Relaxed structures: Hf3CN2

The C and N atoms of Hf3CN2 were arranged in different patterns on the sites that they share. All patterns used one cell of 12 atoms with 6 of these sites, and the atoms and the lattice relaxed.

Hf3CN2 (C2/m), C2/m order with 50% unlike pairs, relaxed in r2SCAN (VASP):
{"group": "C2/m", "cell": {"a": 16.718, "b": 3.221, "c": 5.579, "beta": 109.47}, "sites": [["C", "4i", 0.0849, 0.5, 0.7529], ["Hf", "2b", 0, 0.5, 0], ["Hf", "2c", 0, 0, 0.5], ["Hf", "4i", 0.1654, 0.5, 0.501], ["Hf", "4i", 0.1656, 0, 0.9972], ["N", "4i", 0.0847, 0, 0.2501], ["N", "4i", 0.2493, 0, 0.7459]]}

Hf3CN2 (C2/m), C2/m order with 50% unlike pairs, relaxed in PBEsol (VASP):
{"group": "C2/m", "cell": {"a": 16.633, "b": 3.205, "c": 5.55, "beta": 109.47}, "sites": [["C", "4i", 0.0847, 0.5, 0.7526], ["Hf", "2b", 0, 0.5, 0], ["Hf", "2c", 0, 0, 0.5], ["Hf", "4i", 0.1657, 0.5, 0.5004], ["Hf", "4i", 0.1661, 0, 0.9984], ["N", "4i", 0.0843, 0, 0.2499], ["N", "4i", 0.2492, 0, 0.7465]]}

Hf3CN2 (C2/m), C2/m order with 44% unlike pairs, relaxed in r2SCAN (VASP):
{"group": "C2/m", "cell": {"a": 16.718, "b": 3.221, "c": 5.583, "beta": 109.45}, "sites": [["C", "4i", 0.1657, 0.5, 0], ["Hf", "4i", 0.0839, 0.5, 0.2467], ["Hf", "4i", 0.0846, 0, 0.7541], ["Hf", "4i", 0.2496, 0, 0.2458], ["N", "2a", 0, 0, 0], ["N", "2d", 0, 0.5, 0.5], ["N", "4i", 0.1644, 0, 0.4969]]}

Hf3CN2 (C2/m), C2/m order with 44% unlike pairs, relaxed in PBEsol (VASP):
{"group": "C2/m", "cell": {"a": 16.636, "b": 3.205, "c": 5.553, "beta": 109.46}, "sites": [["C", "4i", 0.1659, 0.5, 0.0001], ["Hf", "4i", 0.0836, 0.5, 0.2473], ["Hf", "4i", 0.0842, 0, 0.7532], ["Hf", "4i", 0.2498, 0, 0.2473], ["N", "2a", 0, 0, 0], ["N", "2d", 0, 0.5, 0.5], ["N", "4i", 0.1647, 0, 0.4974]]}

Hf3CN2 (C2/m), relaxed in r2SCAN (VASP):
{"group": "C2/m", "cell": {"a": 5.586, "b": 3.224, "c": 7.877, "beta": 90.03}, "sites": [["C", "2b", 0, 0.5, 0], ["Hf", "2d", 0, 0.5, 0.5], ["Hf", "4i", 0.1667, 0, 0.8364], ["N", "4i", 0.1666, 0, 0.3397]]}

Hf3CN2 (C2/m), relaxed in PBEsol (VASP):
{"group": "C2/m", "cell": {"a": 5.559, "b": 3.208, "c": 7.834, "beta": 90.03}, "sites": [["C", "2b", 0, 0.5, 0], ["Hf", "2d", 0, 0.5, 0.5], ["Hf", "4i", 0.1666, 0, 0.8353], ["N", "4i", 0.1666, 0, 0.3386]]}
